Relaxed structures: GeSb2Se4

Hydrostatic pressure was applied to GeSb2Se4. The atoms and the lattice relaxed at each pressure.

GeSb2Se4 (I-4m2), at 0.5 GPa, relaxed in PBE (GPAW):
{"group": "I-4m2", "cell": {"a": 5.715, "c": 11.285}, "sites": [["Ge", "2a", 0, 0, 0], ["Sb", "2b", 0, 0, 0.5], ["Sb", "2d", 0, 0.5, 0.75], ["Se", "4e", 0, 0, 0.2474], ["Se", "4f", 0, 0.5, 0.003]]}

GeSb2Se4 (I-4m2), at 1 GPa, relaxed in PBE (GPAW):
{"group": "I-4m2", "cell": {"a": 5.7, "c": 11.245}, "sites": [["Ge", "2a", 0, 0, 0], ["Sb", "2b", 0, 0, 0.5], ["Sb", "2d", 0, 0.5, 0.75], ["Se", "4e", 0, 0, 0.2472], ["Se", "4f", 0, 0.5, 0.0038]]}

GeSb2Se4 (I-4m2), at 1.5 GPa, relaxed in PBE (GPAW):
{"group": "I-4m2", "cell": {"a": 5.684, "c": 11.205}, "sites": [["Ge", "2a", 0, 0, 0], ["Sb", "2b", 0, 0, 0.5], ["Sb", "2d", 0, 0.5, 0.75], ["Se", "4e", 0, 0, 0.2469], ["Se", "4f", 0, 0.5, 0.0045]]}
